Relaxed structures: In2AsP

Biaxial strain was applied to In2AsP in the (0001) plane. Positive strain is tensile. The atoms and the rest of the lattice relaxed, so that the only stress is the imposed one.

In2AsP (P3m1), relaxed in rSCAN (GPAW):
{"group": "P3m1", "cell": {"a": 4.229, "c": 6.954}, "sites": [["As", "1a", 0, 0, 0.8735], ["In", "1a", 0, 0, 0.4935], ["In", "1c", "2/3", "1/3", 0.0073], ["P", "1c", "2/3", "1/3", 0.3756]]}

In2AsP (P3m1), -1% biaxial strain in the (0001) plane, relaxed in r2SCAN (VASP):
{"group": "P3m1", "cell": {"a": 4.195, "c": 7.002}, "sites": [["As", "1a", 0, 0, 0.8721], ["In", "1a", 0, 0, 0.4947], ["In", "1c", "2/3", "1/3", 0.0086], ["P", "1c", "2/3", "1/3", 0.3745]]}

In2AsP (P3m1), -1% biaxial strain in the (0001) plane, relaxed in PBEsol (VASP):
{"group": "P3m1", "cell": {"a": 4.179, "c": 6.978}, "sites": [["As", "1a", 0, 0, 0.8719], ["In", "1a", 0, 0, 0.4944], ["In", "1c", "2/3", "1/3", 0.0091], ["P", "1c", "2/3", "1/3", 0.3746]]}

In2AsP (P3m1), +1% biaxial strain in the (0001) plane, relaxed in r2SCAN (VASP):
{"group": "P3m1", "cell": {"a": 4.28, "c": 6.931}, "sites": [["As", "1a", 0, 0, 0.8749], ["In", "1a", 0, 0, 0.4923], ["In", "1c", "2/3", "1/3", 0.006], ["P", "1c", "2/3", "1/3", 0.3768]]}

In2AsP (P3m1), +1% biaxial strain in the (0001) plane, relaxed in PBEsol (VASP):
{"group": "P3m1", "cell": {"a": 4.263, "c": 6.901}, "sites": [["As", "1a", 0, 0, 0.8748], ["In", "1a", 0, 0, 0.4918], ["In", "1c", "2/3", "1/3", 0.0063], ["P", "1c", "2/3", "1/3", 0.3771]]}

In2AsP (P3m1), +2% biaxial strain in the (0001) plane, relaxed in r2SCAN (VASP):
{"group": "P3m1", "cell": {"a": 4.322, "c": 6.896}, "sites": [["As", "1a", 0, 0, 0.8762], ["In", "1a", 0, 0, 0.4913], ["In", "1c", "2/3", "1/3", 0.0047], ["P", "1c", "2/3", "1/3", 0.3778]]}

In2AsP (P3m1), +2% biaxial strain in the (0001) plane, relaxed in PBEsol (VASP):
{"group": "P3m1", "cell": {"a": 4.306, "c": 6.866}, "sites": [["As", "1a", 0, 0, 0.8761], ["In", "1a", 0, 0, 0.4906], ["In", "1c", "2/3", "1/3", 0.0051], ["P", "1c", "2/3", "1/3", 0.3782]]}

In2AsP (P3m1), +2% biaxial strain in the (0001) plane, relaxed in AM05 (Quantum ESPRESSO):
{"group": "P3m1", "cell": {"a": 4.314, "c": 6.878}, "sites": [["As", "1a", 0, 0, 0.8762], ["In", "1a", 0, 0, 0.4906], ["In", "1c", "2/3", "1/3", 0.0051], ["P", "1c", "2/3", "1/3", 0.3781]]}

In2AsP (P3m1), +2% biaxial strain in the (0001) plane, relaxed in rSCAN (GPAW):
{"group": "P3m1", "cell": {"a": 4.314, "c": 6.885}, "sites": [["As", "1a", 0, 0, 0.8761], ["In", "1a", 0, 0, 0.4913], ["In", "1c", "2/3", "1/3", 0.0048], ["P", "1c", "2/3", "1/3", 0.3778]]}

In2AsP (P3m1), +2% biaxial strain in the (0001) plane, other dimensions held, relaxed in r2SCAN (VASP):
{"group": "P3m1", "cell": {"a": 4.322, "c": 6.966}, "sites": [["As", "1a", 0, 0, 0.8754], ["In", "1a", 0, 0, 0.4921], ["In", "1c", "2/3", "1/3", 0.0056], ["P", "1c", "2/3", "1/3", 0.3769]]}

In2AsP (P3m1), +2% biaxial strain in the (0001) plane, other dimensions held, relaxed in PBEsol (VASP):
{"group": "P3m1", "cell": {"a": 4.306, "c": 6.939}, "sites": [["As", "1a", 0, 0, 0.8753], ["In", "1a", 0, 0, 0.4916], ["In", "1c", "2/3", "1/3", 0.0059], ["P", "1c", "2/3", "1/3", 0.3772]]}
